Relaxed structures: Ca2N2Br

Biaxial strain was applied to Ca2N2Br in the (010) plane. Positive strain is tensile. Indices refer to the conventional cell of the ordered crystal (C2/c). The atoms and the rest of the lattice relaxed, so that the only stress is the imposed one.

Ca2N2Br (C2/c), -1% biaxial strain in the (010) plane, relaxed in r2SCAN (VASP):
{"group": "C2/c", "cell": {"a": 14.272, "b": 3.974, "c": 6.475, "beta": 102.71}, "sites": [["Br", "4e", 0, 0.2552, 0.75], ["Ca", "8f", 0.1548, 0.1989, 0.1597], ["N", "8f", 0.2218, 0.3673, 0.5265]]}

Ca2N2Br (C2/c), -1% biaxial strain in the (010) plane, relaxed in PBEsol (VASP):
{"group": "C2/c", "cell": {"a": 14.137, "b": 3.924, "c": 6.412, "beta": 102.47}, "sites": [["Br", "4e", 0, 0.2611, 0.25], ["Ca", "8f", 0.1546, 0.1953, 0.6573], ["N", "8f", 0.2221, 0.3699, 0.0263]]}

Ca2N2Br (C2/c), -0.5% biaxial strain in the (010) plane, relaxed in r2SCAN (VASP):
{"group": "C2/c", "cell": {"a": 14.344, "b": 3.956, "c": 6.508, "beta": 102.71}, "sites": [["Br", "4e", 0, 0.2551, 0.75], ["Ca", "8f", 0.155, 0.1987, 0.1606], ["N", "8f", 0.2218, 0.3669, 0.5269]]}

Ca2N2Br (C2/c), -0.5% biaxial strain in the (010) plane, relaxed in PBEsol (VASP):
{"group": "C2/c", "cell": {"a": 14.208, "b": 3.903, "c": 6.445, "beta": 102.47}, "sites": [["Br", "4e", 0, 0.2616, 0.25], ["Ca", "8f", 0.1546, 0.1951, 0.6584], ["N", "8f", 0.2221, 0.3694, 0.0269]]}

Ca2N2Br (C2/c), +0.5% biaxial strain in the (010) plane, relaxed in r2SCAN (VASP):
{"group": "C2/c", "cell": {"a": 14.488, "b": 3.92, "c": 6.573, "beta": 102.71}, "sites": [["Br", "4e", 0, 0.2552, 0.75], ["Ca", "8f", 0.1553, 0.1984, 0.1624], ["N", "8f", 0.2218, 0.366, 0.5277]]}

Ca2N2Br (C2/c), +0.5% biaxial strain in the (010) plane, relaxed in PBEsol (VASP):
{"group": "C2/c", "cell": {"a": 14.351, "b": 3.862, "c": 6.509, "beta": 102.47}, "sites": [["Br", "4e", 0, 0.2622, 0.75], ["Ca", "8f", 0.1547, 0.195, 0.1606], ["N", "8f", 0.222, 0.3676, 0.5283]]}

Ca2N2Br (C2/c), +1% biaxial strain in the (010) plane, relaxed in r2SCAN (VASP):
{"group": "C2/c", "cell": {"a": 14.56, "b": 3.903, "c": 6.606, "beta": 102.71}, "sites": [["Br", "4e", 0, 0.255, 0.75], ["Ca", "8f", 0.1554, 0.1982, 0.1632], ["N", "8f", 0.2218, 0.3656, 0.5281]]}

Ca2N2Br (C2/c), +1% biaxial strain in the (010) plane, relaxed in PBEsol (VASP):
{"group": "C2/c", "cell": {"a": 14.423, "b": 3.844, "c": 6.542, "beta": 102.47}, "sites": [["Br", "4e", 0, 0.2624, 0.75], ["Ca", "8f", 0.1549, 0.1948, 0.1615], ["N", "8f", 0.222, 0.367, 0.5288]]}

Ca2N2Br (C2/c), +1% biaxial strain in the (010) plane, other dimensions held, relaxed in r2SCAN (VASP):
{"group": "C2/c", "cell": {"a": 14.56, "b": 3.938, "c": 6.606, "beta": 102.71}, "sites": [["Br", "4e", 0, 0.252, 0.75], ["Ca", "8f", 0.1557, 0.2004, 0.1628], ["N", "8f", 0.2221, 0.3658, 0.5279]]}

Ca2N2Br (C2/c), +1% biaxial strain in the (010) plane, other dimensions held, relaxed in PBEsol (VASP):
{"group": "C2/c", "cell": {"a": 14.423, "b": 3.882, "c": 6.542, "beta": 102.47}, "sites": [["Br", "4e", 0, 0.2586, 0.25], ["Ca", "8f", 0.1553, 0.1968, 0.6607], ["N", "8f", 0.2224, 0.3677, 0.0283]]}
